Relaxed structures: Sn4GeTe5

In Sn4GeTe5, every Te atom was replaced by S or Se. Each began in the structure of Sn4GeTe5, and the atoms and the lattice relaxed within its symmetry.

Sn4GeTe5 (R-3m), relaxed in LDA (VASP):
{"group": "R-3m", "cell": {"a": 4.361, "c": 53.587}, "sites": [["Ge", "3a", 0, 0, 0], ["Sn", "6c", 0, 0, 0.2009], ["Sn", "6c", 0, 0, 0.3973], ["Te", "3b", 0, 0, 0.5], ["Te", "6c", 0, 0, 0.0982], ["Te", "6c", 0, 0, 0.3036]]}

Sn4GeTe5 (R-3m), relaxed in GAM (VASP):
{"group": "R-3m", "cell": {"a": 4.623, "c": 56.717}, "sites": [["Ge", "3a", 0, 0, 0], ["Sn", "6c", 0, 0, 0.2007], ["Sn", "6c", 0, 0, 0.3978], ["Te", "3b", 0, 0, 0.5], ["Te", "6c", 0, 0, 0.0986], ["Te", "6c", 0, 0, 0.3031]]}

Sn4GeTe5 (R-3m), relaxed in PBE0 (our DFT code):
{"group": "R-3m", "cell": {"a": 4.443, "c": 54.538}, "sites": [["Ge", "3a", 0, 0, 0], ["Sn", "6c", 0, 0, 0.2009], ["Sn", "6c", 0, 0, 0.3974], ["Te", "3b", 0, 0, 0.5], ["Te", "6c", 0, 0, 0.0984], ["Te", "6c", 0, 0, 0.3035]]}

Sn4GeTe5 (R-3m), relaxed in optB88-vdW (CP2K):
{"group": "R-3m", "cell": {"a": 4.532, "c": 55.565}, "sites": [["Ge", "3a", 0, 0, 0], ["Sn", "6c", 0, 0, 0.2008], ["Sn", "6c", 0, 0, 0.3975], ["Te", "3b", 0, 0, 0.5], ["Te", "6c", 0, 0, 0.0984], ["Te", "6c", 0, 0, 0.3032]]}

Sn4GeSe5 (R-3m), unstable to distortion according to a learned potential, relaxed in LDA (VASP):
{"group": "R-3m", "cell": {"a": 4.118, "c": 50.574}, "sites": [["Ge", "3a", 0, 0, 0], ["Se", "3b", 0, 0, 0.5], ["Se", "6c", 0, 0, 0.0981], ["Se", "6c", 0, 0, 0.3036], ["Sn", "6c", 0, 0, 0.2009], ["Sn", "6c", 0, 0, 0.3972]]}

Sn4GeSe5 (R-3m), unstable to distortion according to a learned potential, relaxed in GAM (VASP):
{"group": "R-3m", "cell": {"a": 4.362, "c": 53.466}, "sites": [["Ge", "3a", 0, 0, 0], ["Se", "3b", 0, 0, 0.5], ["Se", "6c", 0, 0, 0.0985], ["Se", "6c", 0, 0, 0.3031], ["Sn", "6c", 0, 0, 0.2008], ["Sn", "6c", 0, 0, 0.3976]]}

Sn4GeSe5 (R-3m), unstable to distortion according to a learned potential, relaxed in r2SCAN (our DFT code):
{"group": "R-3m", "cell": {"a": 4.197, "c": 51.517}, "sites": [["Ge", "3a", 0, 0, 0], ["Se", "3b", 0, 0, 0.5], ["Se", "6c", 0, 0, 0.0982], ["Se", "6c", 0, 0, 0.3034], ["Sn", "6c", 0, 0, 0.2009], ["Sn", "6c", 0, 0, 0.3972]]}

Sn4GeSe5 (R-3m), unstable to distortion according to a learned potential, relaxed in PBE0 (our DFT code):
{"group": "R-3m", "cell": {"a": 4.194, "c": 51.585}, "sites": [["Ge", "3a", 0, 0, 0], ["Se", "3b", 0, 0, 0.5], ["Se", "6c", 0, 0, 0.0982], ["Se", "6c", 0, 0, 0.3036], ["Sn", "6c", 0, 0, 0.2009], ["Sn", "6c", 0, 0, 0.3972]]}

Sn4GeSe5 (R-3m), unstable to distortion according to a learned potential, relaxed in optB88-vdW (CP2K):
{"group": "R-3m", "cell": {"a": 4.287, "c": 52.561}, "sites": [["Ge", "3a", 0, 0, 0], ["Se", "3b", 0, 0, 0.5], ["Se", "6c", 0, 0, 0.0983], ["Se", "6c", 0, 0, 0.3035], ["Sn", "6c", 0, 0, 0.2009], ["Sn", "6c", 0, 0, 0.3973]]}
